Relaxed structures: Sr2Au2PAs

A uniaxial stress strained Sr2Au2PAs along [11-20]. Positive strain is tensile. The atoms and the rest of the lattice relaxed, so that the only stress is the imposed one.

Sr2Au2PAs (P-6m2), relaxed in PBEsol (VASP):
{"group": "P-6m2", "cell": {"a": 4.382, "c": 8.414}, "sites": [["As", "1d", "1/3", "2/3", 0.5], ["Au", "1c", "1/3", "2/3", 0], ["Au", "1f", "2/3", "1/3", 0.5], ["P", "1e", "2/3", "1/3", 0], ["Sr", "2g", 0, 0, 0.2455]]}

Sr2Au2PAs (P-6m2), relaxed in WC (GPAW):
{"group": "P-6m2", "cell": {"a": 4.403, "c": 8.416}, "sites": [["As", "1d", "1/3", "2/3", 0.5], ["Au", "1c", "1/3", "2/3", 0], ["Au", "1f", "2/3", "1/3", 0.5], ["P", "1e", "2/3", "1/3", 0], ["Sr", "2g", 0, 0, 0.2455]]}

Sr2Au2PAs (P-6m2), relaxed in GAM (VASP):
{"group": "P-6m2", "cell": {"a": 4.507, "c": 8.658}, "sites": [["As", "1d", "1/3", "2/3", 0.5], ["Au", "1c", "1/3", "2/3", 0], ["Au", "1f", "2/3", "1/3", 0.5], ["P", "1e", "2/3", "1/3", 0], ["Sr", "2g", 0, 0, 0.2432]]}

Sr2Au2PAs (P-6m2), relaxed in rSCAN (GPAW):
{"group": "P-6m2", "cell": {"a": 4.434, "c": 8.502}, "sites": [["As", "1d", "1/3", "2/3", 0.5], ["Au", "1c", "1/3", "2/3", 0], ["Au", "1f", "2/3", "1/3", 0.5], ["P", "1e", "2/3", "1/3", 0], ["Sr", "2g", 0, 0, 0.2456]]}

Sr2Au2PAs (P-6m2), relaxed in PBEsol+D3 (SIESTA):
{"group": "P-6m2", "cell": {"a": 4.389, "c": 8.219}, "sites": [["As", "1d", "1/3", "2/3", 0.5], ["Au", "1c", "1/3", "2/3", 0], ["Au", "1f", "2/3", "1/3", 0.5], ["P", "1e", "2/3", "1/3", 0], ["Sr", "2g", 0, 0, 0.246]]}

Sr2Au2PAs (P-6m2), -1.2% uniaxial strain along [11-20], relaxed in r2SCAN (VASP):
{"group": "Amm2", "cell": {"a": 8.54, "b": 4.366, "c": 7.688}, "sites": [["As", "2b", 0.5, 0, 0.6652], ["Au", "2a", 0, 0, 0.6667], ["Au", "2b", 0.5, 0, 0.3341], ["P", "2a", 0, 0, 0.3345], ["Sr", "4c", 0.2457, 0, 0.9997]]}

Sr2Au2PAs (P-6m2), -1.2% uniaxial strain along [11-20], relaxed in PBEsol (VASP):
{"group": "Amm2", "cell": {"a": 8.438, "b": 4.33, "c": 7.625}, "sites": [["As", "2b", 0.5, 0, 0.6652], ["Au", "2a", 0, 0, 0.6666], ["Au", "2b", 0.5, 0, 0.3341], ["P", "2a", 0, 0, 0.3346], ["Sr", "4c", 0.2455, 0, 0.9997]]}

Sr2Au2PAs (P-6m2), -1.2% uniaxial strain along [11-20], relaxed in WC (GPAW):
{"group": "Amm2", "cell": {"a": 8.44, "b": 4.35, "c": 7.661}, "sites": [["As", "2b", 0.5, 0, 0.6652], ["Au", "2a", 0, 0, 0.6666], ["Au", "2b", 0.5, 0, 0.3341], ["P", "2a", 0, 0, 0.3347], ["Sr", "4c", 0.2455, 0, 0.9997]]}

Sr2Au2PAs (P-6m2), -1.2% uniaxial strain along [11-20], relaxed in GAM (VASP):
{"group": "Amm2", "cell": {"a": 8.676, "b": 4.452, "c": 7.84}, "sites": [["As", "2b", 0.5, 0, 0.6646], ["Au", "2a", 0, 0, 0.6681], ["Au", "2b", 0.5, 0, 0.3334], ["P", "2a", 0, 0, 0.3347], ["Sr", "4c", 0.2432, 0, 0.9996]]}

Sr2Au2PAs (P-6m2), -1.2% uniaxial strain along [11-20], relaxed in PBEsol+D3 (SIESTA):
{"group": "Amm2", "cell": {"a": 8.241, "b": 4.337, "c": 7.636}, "sites": [["As", "2b", 0.5, 0, 0.6653], ["Au", "2a", 0, 0, 0.6667], ["Au", "2b", 0.5, 0, 0.334], ["P", "2a", 0, 0, 0.3345], ["Sr", "4c", 0.246, 0, 0.9997]]}

Sr2Au2PAs (P-6m2), +1.2% uniaxial strain along [11-20], relaxed in r2SCAN (VASP):
{"group": "Amm2", "cell": {"a": 8.498, "b": 4.472, "c": 7.623}, "sites": [["As", "2b", 0.5, 0, 0.332], ["Au", "2a", 0, 0, 0.3335], ["Au", "2b", 0.5, 0, 0.6674], ["P", "2a", 0, 0, 0.6676], ["Sr", "4c", 0.2457, 0, 0.9997]]}

Sr2Au2PAs (P-6m2), +1.2% uniaxial strain along [11-20], relaxed in PBEsol (VASP):
{"group": "Amm2", "cell": {"a": 8.391, "b": 4.435, "c": 7.559}, "sites": [["As", "2b", 0.5, 0, 0.332], ["Au", "2a", 0, 0, 0.3334], ["Au", "2b", 0.5, 0, 0.6674], ["P", "2a", 0, 0, 0.6677], ["Sr", "4c", 0.2455, 0, 0.9997]]}

Sr2Au2PAs (P-6m2), +1.2% uniaxial strain along [11-20], relaxed in WC (GPAW):
{"group": "Amm2", "cell": {"a": 8.395, "b": 4.455, "c": 7.592}, "sites": [["As", "2b", 0.5, 0, 0.332], ["Au", "2a", 0, 0, 0.3334], ["Au", "2b", 0.5, 0, 0.6674], ["P", "2a", 0, 0, 0.6678], ["Sr", "4c", 0.2455, 0, 0.9997]]}

Sr2Au2PAs (P-6m2), +1.2% uniaxial strain along [11-20], relaxed in GAM (VASP):
{"group": "Amm2", "cell": {"a": 8.642, "b": 4.561, "c": 7.774}, "sites": [["As", "2b", 0.5, 0, 0.3315], ["Au", "2a", 0, 0, 0.3351], ["Au", "2b", 0.5, 0, 0.6666], ["P", "2a", 0, 0, 0.6676], ["Sr", "4c", 0.2432, 0, 0.9996]]}

Sr2Au2PAs (P-6m2), +1.2% uniaxial strain along [11-20], relaxed in PBEsol+D3 (SIESTA):
{"group": "Amm2", "cell": {"a": 8.199, "b": 4.442, "c": 7.57}, "sites": [["As", "2b", 0.5, 0, 0.332], ["Au", "2a", 0, 0, 0.3335], ["Au", "2b", 0.5, 0, 0.6673], ["P", "2a", 0, 0, 0.6677], ["Sr", "4c", 0.246, 0, 0.9998]]}

Sr2Au2PAs (P-6m2), +2.4% uniaxial strain along [11-20], relaxed in r2SCAN (VASP):
{"group": "Amm2", "cell": {"a": 8.479, "b": 4.525, "c": 7.594}, "sites": [["As", "2b", 0.5, 0, 0.3308], ["Au", "2a", 0, 0, 0.3339], ["Au", "2b", 0.5, 0, 0.668], ["P", "2a", 0, 0, 0.6684], ["Sr", "4c", 0.2457, 0, 0.9995]]}

Sr2Au2PAs (P-6m2), +2.4% uniaxial strain along [11-20], relaxed in PBEsol (VASP):
{"group": "Amm2", "cell": {"a": 8.371, "b": 4.488, "c": 7.529}, "sites": [["As", "2b", 0.5, 0, 0.3308], ["Au", "2a", 0, 0, 0.3336], ["Au", "2b", 0.5, 0, 0.668], ["P", "2a", 0, 0, 0.6686], ["Sr", "4c", 0.2455, 0, 0.9995]]}

Sr2Au2PAs (P-6m2), +2.4% uniaxial strain along [11-20], relaxed in WC (GPAW):
{"group": "Amm2", "cell": {"a": 8.375, "b": 4.508, "c": 7.561}, "sites": [["As", "2b", 0.5, 0, 0.3307], ["Au", "2a", 0, 0, 0.3336], ["Au", "2b", 0.5, 0, 0.668], ["P", "2a", 0, 0, 0.6688], ["Sr", "4c", 0.2455, 0, 0.9995]]}

Sr2Au2PAs (P-6m2), +2.4% uniaxial strain along [11-20], relaxed in GAM (VASP):
{"group": "Amm2", "cell": {"a": 8.628, "b": 4.615, "c": 7.745}, "sites": [["As", "2b", 0.5, 0, 0.3296], ["Au", "2a", 0, 0, 0.3379], ["Au", "2b", 0.5, 0, 0.6663], ["P", "2a", 0, 0, 0.6676], ["Sr", "4c", 0.2432, 0, 0.9993]]}

Sr2Au2PAs (P-6m2), +2.4% uniaxial strain along [11-20], relaxed in rSCAN (GPAW):
{"group": "Amm2", "cell": {"a": 8.465, "b": 4.54, "c": 7.616}, "sites": [["As", "2b", 0.5, 0, 0.3307], ["Au", "2a", 0, 0, 0.3338], ["Au", "2b", 0.5, 0, 0.6679], ["P", "2a", 0, 0, 0.6687], ["Sr", "4c", 0.2456, 0, 0.9995]]}

Sr2Au2PAs (P-6m2), +2.4% uniaxial strain along [11-20], relaxed in PBEsol+D3 (SIESTA):
{"group": "Amm2", "cell": {"a": 8.183, "b": 4.495, "c": 7.54}, "sites": [["As", "2b", 0.5, 0, 0.3309], ["Au", "2a", 0, 0, 0.3337], ["Au", "2b", 0.5, 0, 0.6679], ["P", "2a", 0, 0, 0.6685], ["Sr", "4c", 0.246, 0, 0.9995]]}

Sr2Au2PAs (P-6m2), +2.4% uniaxial strain along [11-20], other dimensions held, relaxed in r2SCAN (VASP):
{"group": "Amm2", "cell": {"a": 8.518, "b": 4.525, "c": 7.654}, "sites": [["As", "2b", 0.5, 0, 0.3313], ["Au", "2a", 0, 0, 0.3339], ["Au", "2b", 0.5, 0, 0.6676], ["P", "2a", 0, 0, 0.668], ["Sr", "4c", 0.2457, 0, 0.9996]]}

Sr2Au2PAs (P-6m2), +2.4% uniaxial strain along [11-20], other dimensions held, relaxed in PBEsol (VASP):
{"group": "Amm2", "cell": {"a": 8.414, "b": 4.488, "c": 7.591}, "sites": [["As", "2b", 0.5, 0, 0.3314], ["Au", "2a", 0, 0, 0.3337], ["Au", "2b", 0.5, 0, 0.6677], ["P", "2a", 0, 0, 0.6681], ["Sr", "4c", 0.2454, 0, 0.9996]]}

Sr2Au2PAs (P-6m2), +2.4% uniaxial strain along [11-20], other dimensions held, relaxed in WC (GPAW):
{"group": "Amm2", "cell": {"a": 8.416, "b": 4.508, "c": 7.625}, "sites": [["As", "2b", 0.5, 0, 0.3313], ["Au", "2a", 0, 0, 0.3336], ["Au", "2b", 0.5, 0, 0.6676], ["P", "2a", 0, 0, 0.6683], ["Sr", "4c", 0.2455, 0, 0.9996]]}

Sr2Au2PAs (P-6m2), +2.4% uniaxial strain along [11-20], other dimensions held, relaxed in GAM (VASP):
{"group": "Amm2", "cell": {"a": 8.658, "b": 4.615, "c": 7.806}, "sites": [["As", "2b", 0.5, 0, 0.3302], ["Au", "2a", 0, 0, 0.3377], ["Au", "2b", 0.5, 0, 0.6661], ["P", "2a", 0, 0, 0.667], ["Sr", "4c", 0.2431, 0, 0.9995]]}

Sr2Au2PAs (P-6m2), +2.4% uniaxial strain along [11-20], other dimensions held, relaxed in PBEsol+D3 (SIESTA):
{"group": "Amm2", "cell": {"a": 8.218, "b": 4.495, "c": 7.603}, "sites": [["As", "2b", 0.5, 0, 0.3314], ["Au", "2a", 0, 0, 0.3339], ["Au", "2b", 0.5, 0, 0.6675], ["P", "2a", 0, 0, 0.6682], ["Sr", "4c", 0.2459, 0, 0.9996]]}
